TbCoPb (Pmc21)

The starting structure is that of ErCoSn (Pnma), with Er replaced by Tb, and Sn replaced by Pb.

Method
VASP relaxed the atoms and the lattice in PBE, with PBE PAW potentials (Co, Tb_3, Pb_d), a 520 eV cutoff, Gaussian smearing of 0.1 eV and 6×4×2 k-points along the computed cell's own vectors. The spins are collinear and spin–orbit coupling is left out, so no moment has an orbital part. An atom's moment is the part within a sphere round it, so the atoms' moments needn't add up to the cell's. In a test, such moments on V to Ni lay typically 0.2 to 0.4 μB from measured ordered moments. In a test, a search of spin orders like the one below ended with antiparallel spins for three in four known antiferromagnets, and with parallel ones for seven in eight ferromagnets.

Computing times, on virtual CPUs of a shared Intel Xeon server
Method | k-points | Work | Runs | Total CPU time
PBE (VASP) | 6×4×2 | 1 cell of 24 atoms, relaxed | 10 | 16 h
A total includes any relaxation, mostly from another method's geometry, and further runs for band edges, spin states, other properties or references, whose cells and meshes can differ.

The relaxed crystal lies within 0.1 Å of the higher symmetry Pnma. In a test of crystals so near a higher symmetry, about one in twenty had stopped over 1 meV per atom short of its minimum. The 4f electrons of Tb are frozen in the core, as in Tb³⁺, so no computed moment includes theirs. By Hund's rules the free ion has 9 μB, from spin and orbit together, and a crystal's field can lower that. The PBE formation energy is against the pure elements, each relaxed by the same method, and has no fitted corrections. In a test on known compounds, such values lay typically 0.05 eV per atom from measured enthalpies, and over 0.18 in one case of ten. It doesn't show whether the crystal is stable against other compounds.

Structure
The crystal is orthorhombic (Pmc21). Its 24-atom cell in extended XYZ format, in Å:
24
Lattice="0 -4.7313 0 -7.3462 0 0 0 0 -14.9082" pbc="T T T"
Co -4.889 -1.183 -14.502
Co -2.468 -3.548 -7.873
Co -1.215 -1.183 -11.587
Co -6.141 -3.548 -10.763
Co -4.889 -1.183 -7.048
Co -2.468 -3.548 -0.418
Co -1.215 -1.183 -4.133
Co -6.141 -3.548 -3.309
Tb -0.182 -3.548 -13.376
Tb -3.855 -3.548 -12.713
Tb -3.482 -1.183 -9.641
Tb -7.156 -1.183 -8.994
Tb -0.182 -3.548 -5.922
Tb -3.855 -3.548 -5.259
Tb -3.482 -1.183 -2.187
Tb -7.156 -1.183 -1.54
Pb -5.84 -1.183 -11.984
Pb -5.178 -3.548 -8.257
Pb -1.504 -3.548 -10.378
Pb -2.167 -1.183 -14.105
Pb -5.84 -1.183 -4.53
Pb -5.178 -3.548 -0.803
Pb -1.504 -3.548 -2.924
Pb -2.167 -1.183 -6.651

Spin moments in μB, without the 4f electrons of Tb, in the same order of atoms:
PBE: 0.61 −0.70 0.61 0.70 −0.61 0.70 −0.61 −0.70 −0.08 −0.08 −0.01 0.01 0.08 0.08 0.01 −0.01 0.00 0.00 0.00 0.00 0.00 0.00 0.00 0.00

Results
Net spin moment of the 24-atom cell, without the 4f electrons of Tb: PBE gives 0.00 μB
Formation energy: PBE gives −0.208 eV/atom
Volume: PBE gives 21.59 Å³ per atom

In PBE the state given has antiparallel spins that cancel, and no gap or one of under 0.1 eV. Its spins started with sizes of 2.5 μB on Co. The cell was doubled to hold this order. The crystal was first relaxed from a start with parallel spins, and two other patterns of signs were then tried at that geometry. The lower lay 4 meV per atom of Co below the first state, so it was relaxed in its turn and is the one given. The first had parallel spins, with a net moment of 2.59 μB for this cell. So small a difference leaves the true order open. The relaxation kept the symmetry of the atoms and their starting spins. Any distortions of under 0.02 Å were then averaged out. The crystal started in the space group Pnma and ended in Pmc21. That change may belong to this one state at 0 K, and need not be seen in a sample.